Relaxed structures: WSiC2

A uniaxial stress strained WSiC2 along [100]. Positive strain is tensile. Indices refer to the conventional cell of the ordered crystal (Cm). The atoms and the rest of the lattice relaxed, so that the only stress is the imposed one.

WSiC2 (Cm), unstable to distortion according to a learned potential, relaxed in PBEsol:
{"group": "Cm", "cell": {"a": 26.866, "b": 3.073, "c": 5.589, "beta": 93.39}, "sites": [["C", "2a", 0.0016, 0, 0.0523], ["C", "2a", 0.0038, 0.5, 0.5196], ["C", "2a", 0.0995, 0, 0.6854], ["C", "2a", 0.1012, 0.5, 0.2186], ["C", "2a", 0.1923, 0, 0.0473], ["C", "2a", 0.1927, 0.5, 0.5541], ["C", "2a", 0.2986, 0.5, 0.8943], ["C", "2a", 0.3127, 0, 0.4258], ["C", "2a", 0.398, 0, 0.7794], ["C", "2a", 0.408, 0.5, 0.3155], ["Si", "2a", 0.0741, 0.5, 0.5321], ["Si", "2a", 0.1713, 0, 0.7124], ["Si", "2a", 0.1752, 0.5, 0.2199], ["Si", "2a", 0.3808, 0, 0.4463], ["Si", "2a", 0.4777, 0.5, 0.363], ["W", "2a", 0.074, 0, 0.0228], ["W", "2a", 0.2715, 0.5, 0.548], ["W", "2a", 0.2723, 0, 0.0976], ["W", "2a", 0.373, 0.5, 0.9679], ["W", "2a", 0.4718, 0, 0.8475]]}

WSiC2 (Cm), -0.5% uniaxial strain along [100], relaxed in r2SCAN:
{"group": "Cm", "cell": {"a": 26.781, "b": 3.089, "c": 5.611, "beta": 93.46}, "sites": [["C", "2a", 0.0921, 0, 0.6827], ["C", "2a", 0.1018, 0.5, 0.2203], ["C", "2a", 0.187, 0.5, 0.5728], ["C", "2a", 0.2016, 0, 0.1039], ["C", "2a", 0.3075, 0, 0.4454], ["C", "2a", 0.3085, 0.5, 0.9524], ["C", "2a", 0.3992, 0, 0.7804], ["C", "2a", 0.4008, 0.5, 0.3159], ["C", "2a", 0.4963, 0, 0.4837], ["C", "2a", 0.4983, 0.5, 0.9478], ["Si", "2a", 0.0222, 0, 0.639], ["Si", "2a", 0.1188, 0.5, 0.5526], ["Si", "2a", 0.3248, 0, 0.7798], ["Si", "2a", 0.3289, 0.5, 0.2882], ["Si", "2a", 0.4259, 0, 0.4677], ["W", "2a", 0.0277, 0.5, 0.1538], ["W", "2a", 0.1269, 0, 0.0332], ["W", "2a", 0.2277, 0.5, 0.9007], ["W", "2a", 0.2282, 0, 0.453], ["W", "2a", 0.4258, 0.5, 0.9767]]}

WSiC2 (Cm), -0.5% uniaxial strain along [100], relaxed in PBEsol:
{"group": "Cm", "cell": {"a": 26.729, "b": 3.076, "c": 5.6, "beta": 93.37}, "sites": [["C", "2a", 0.0016, 0, 0.0531], ["C", "2a", 0.0037, 0.5, 0.5197], ["C", "2a", 0.0994, 0, 0.6852], ["C", "2a", 0.1011, 0.5, 0.2193], ["C", "2a", 0.1922, 0, 0.0471], ["C", "2a", 0.1926, 0.5, 0.5539], ["C", "2a", 0.2985, 0.5, 0.8934], ["C", "2a", 0.3126, 0, 0.4258], ["C", "2a", 0.3978, 0, 0.7789], ["C", "2a", 0.4079, 0.5, 0.3157], ["Si", "2a", 0.0741, 0.5, 0.5323], ["Si", "2a", 0.1713, 0, 0.7124], ["Si", "2a", 0.1752, 0.5, 0.2198], ["Si", "2a", 0.381, 0, 0.4463], ["Si", "2a", 0.4778, 0.5, 0.3632], ["W", "2a", 0.0742, 0, 0.0229], ["W", "2a", 0.2715, 0.5, 0.5476], ["W", "2a", 0.2725, 0, 0.0975], ["W", "2a", 0.3731, 0.5, 0.9679], ["W", "2a", 0.4719, 0, 0.848]]}

WSiC2 (Cm), +0.5% uniaxial strain along [100], relaxed in r2SCAN:
{"group": "Cm", "cell": {"a": 27.05, "b": 3.082, "c": 5.592, "beta": 93.49}, "sites": [["C", "2a", 0.0016, 0, 0.0509], ["C", "2a", 0.0039, 0.5, 0.5161], ["C", "2a", 0.0993, 0, 0.6846], ["C", "2a", 0.101, 0.5, 0.2184], ["C", "2a", 0.1917, 0, 0.0483], ["C", "2a", 0.1926, 0.5, 0.5549], ["C", "2a", 0.2987, 0.5, 0.8971], ["C", "2a", 0.3133, 0, 0.4267], ["C", "2a", 0.3984, 0, 0.7805], ["C", "2a", 0.408, 0.5, 0.3171], ["Si", "2a", 0.074, 0.5, 0.5321], ["Si", "2a", 0.1711, 0, 0.712], ["Si", "2a", 0.1751, 0.5, 0.2205], ["Si", "2a", 0.381, 0, 0.4476], ["Si", "2a", 0.4777, 0.5, 0.3605], ["W", "2a", 0.0738, 0, 0.0231], ["W", "2a", 0.2717, 0.5, 0.5476], ["W", "2a", 0.2721, 0, 0.0994], ["W", "2a", 0.3728, 0.5, 0.9671], ["W", "2a", 0.4721, 0, 0.8455]]}

WSiC2 (Cm), +0.5% uniaxial strain along [100], relaxed in PBEsol:
{"group": "Cm", "cell": {"a": 26.998, "b": 3.069, "c": 5.58, "beta": 93.4}, "sites": [["C", "2a", 0.092, 0, 0.6847], ["C", "2a", 0.1018, 0.5, 0.2206], ["C", "2a", 0.1872, 0.5, 0.5746], ["C", "2a", 0.2012, 0, 0.1051], ["C", "2a", 0.3072, 0, 0.4456], ["C", "2a", 0.3076, 0.5, 0.9522], ["C", "2a", 0.3987, 0, 0.7819], ["C", "2a", 0.4004, 0.5, 0.3144], ["C", "2a", 0.4961, 0, 0.4803], ["C", "2a", 0.4984, 0.5, 0.9482], ["Si", "2a", 0.0224, 0, 0.6372], ["Si", "2a", 0.1193, 0.5, 0.5539], ["Si", "2a", 0.3248, 0, 0.7797], ["Si", "2a", 0.3287, 0.5, 0.2873], ["Si", "2a", 0.426, 0, 0.4681], ["W", "2a", 0.0283, 0.5, 0.1527], ["W", "2a", 0.1271, 0, 0.0322], ["W", "2a", 0.2278, 0.5, 0.9025], ["W", "2a", 0.2286, 0, 0.4515], ["W", "2a", 0.4263, 0.5, 0.9774]]}

WSiC2 (Cm), +1% uniaxial strain along [100], relaxed in r2SCAN:
{"group": "Cm", "cell": {"a": 27.185, "b": 3.079, "c": 5.583, "beta": 93.51}, "sites": [["C", "2a", 0.092, 0, 0.6829], ["C", "2a", 0.1014, 0.5, 0.219], ["C", "2a", 0.1867, 0.5, 0.5735], ["C", "2a", 0.2012, 0, 0.1024], ["C", "2a", 0.3074, 0, 0.445], ["C", "2a", 0.3081, 0.5, 0.9513], ["C", "2a", 0.3989, 0, 0.7822], ["C", "2a", 0.4006, 0.5, 0.3153], ["C", "2a", 0.496, 0, 0.484], ["C", "2a", 0.4984, 0.5, 0.9498], ["Si", "2a", 0.0224, 0, 0.6397], ["Si", "2a", 0.1191, 0.5, 0.5522], ["Si", "2a", 0.3249, 0, 0.7793], ["Si", "2a", 0.3288, 0.5, 0.2878], ["Si", "2a", 0.426, 0, 0.4681], ["W", "2a", 0.028, 0.5, 0.155], ["W", "2a", 0.1273, 0, 0.0326], ["W", "2a", 0.228, 0.5, 0.9007], ["W", "2a", 0.2283, 0, 0.4519], ["W", "2a", 0.4264, 0.5, 0.9773]]}

WSiC2 (Cm), +1% uniaxial strain along [100], relaxed in PBEsol:
{"group": "Cm", "cell": {"a": 27.132, "b": 3.066, "c": 5.569, "beta": 93.41}, "sites": [["C", "2a", 0.0016, 0, 0.0512], ["C", "2a", 0.004, 0.5, 0.5197], ["C", "2a", 0.0996, 0, 0.6858], ["C", "2a", 0.1014, 0.5, 0.2174], ["C", "2a", 0.1926, 0, 0.0482], ["C", "2a", 0.193, 0.5, 0.5546], ["C", "2a", 0.2989, 0.5, 0.8956], ["C", "2a", 0.3128, 0, 0.4251], ["C", "2a", 0.3983, 0, 0.7796], ["C", "2a", 0.4081, 0.5, 0.3152], ["Si", "2a", 0.0739, 0.5, 0.5318], ["Si", "2a", 0.1713, 0, 0.7128], ["Si", "2a", 0.1751, 0.5, 0.2205], ["Si", "2a", 0.3805, 0, 0.4461], ["Si", "2a", 0.4775, 0.5, 0.3627], ["W", "2a", 0.0735, 0, 0.0224], ["W", "2a", 0.2714, 0.5, 0.549], ["W", "2a", 0.2721, 0, 0.0974], ["W", "2a", 0.3728, 0.5, 0.9678], ["W", "2a", 0.4716, 0, 0.8471]]}

WSiC2 (Cm), +1% uniaxial strain along [100], other dimensions held, relaxed in r2SCAN:
{"group": "Cm", "cell": {"a": 27.185, "b": 3.085, "c": 5.601, "beta": 93.51}, "sites": [["C", "2a", 0.0016, 0, 0.0502], ["C", "2a", 0.0039, 0.5, 0.5159], ["C", "2a", 0.0993, 0, 0.685], ["C", "2a", 0.1009, 0.5, 0.2178], ["C", "2a", 0.1919, 0, 0.0488], ["C", "2a", 0.1927, 0.5, 0.555], ["C", "2a", 0.2989, 0.5, 0.8975], ["C", "2a", 0.3133, 0, 0.4267], ["C", "2a", 0.3986, 0, 0.7809], ["C", "2a", 0.4079, 0.5, 0.3171], ["Si", "2a", 0.0739, 0.5, 0.5321], ["Si", "2a", 0.1711, 0, 0.7122], ["Si", "2a", 0.1751, 0.5, 0.2207], ["Si", "2a", 0.3809, 0, 0.4479], ["Si", "2a", 0.4776, 0.5, 0.36], ["W", "2a", 0.0736, 0, 0.0229], ["W", "2a", 0.2718, 0.5, 0.548], ["W", "2a", 0.2721, 0, 0.0994], ["W", "2a", 0.3728, 0.5, 0.9672], ["W", "2a", 0.472, 0, 0.845]]}

WSiC2 (Cm), +1% uniaxial strain along [100], other dimensions held, relaxed in PBEsol:
{"group": "Cm", "cell": {"a": 27.133, "b": 3.073, "c": 5.59, "beta": 93.41}, "sites": [["C", "2a", 0.0015, 0, 0.0508], ["C", "2a", 0.0039, 0.5, 0.5193], ["C", "2a", 0.0996, 0, 0.6862], ["C", "2a", 0.1013, 0.5, 0.2174], ["C", "2a", 0.1926, 0, 0.0484], ["C", "2a", 0.193, 0.5, 0.5547], ["C", "2a", 0.2989, 0.5, 0.8957], ["C", "2a", 0.3128, 0, 0.4257], ["C", "2a", 0.3983, 0, 0.7795], ["C", "2a", 0.4079, 0.5, 0.315], ["Si", "2a", 0.0739, 0.5, 0.532], ["Si", "2a", 0.1713, 0, 0.713], ["Si", "2a", 0.1752, 0.5, 0.2206], ["Si", "2a", 0.3805, 0, 0.446], ["Si", "2a", 0.4775, 0.5, 0.3621], ["W", "2a", 0.0735, 0, 0.0226], ["W", "2a", 0.2715, 0.5, 0.5494], ["W", "2a", 0.2722, 0, 0.0978], ["W", "2a", 0.3729, 0.5, 0.9674], ["W", "2a", 0.4716, 0, 0.8466]]}
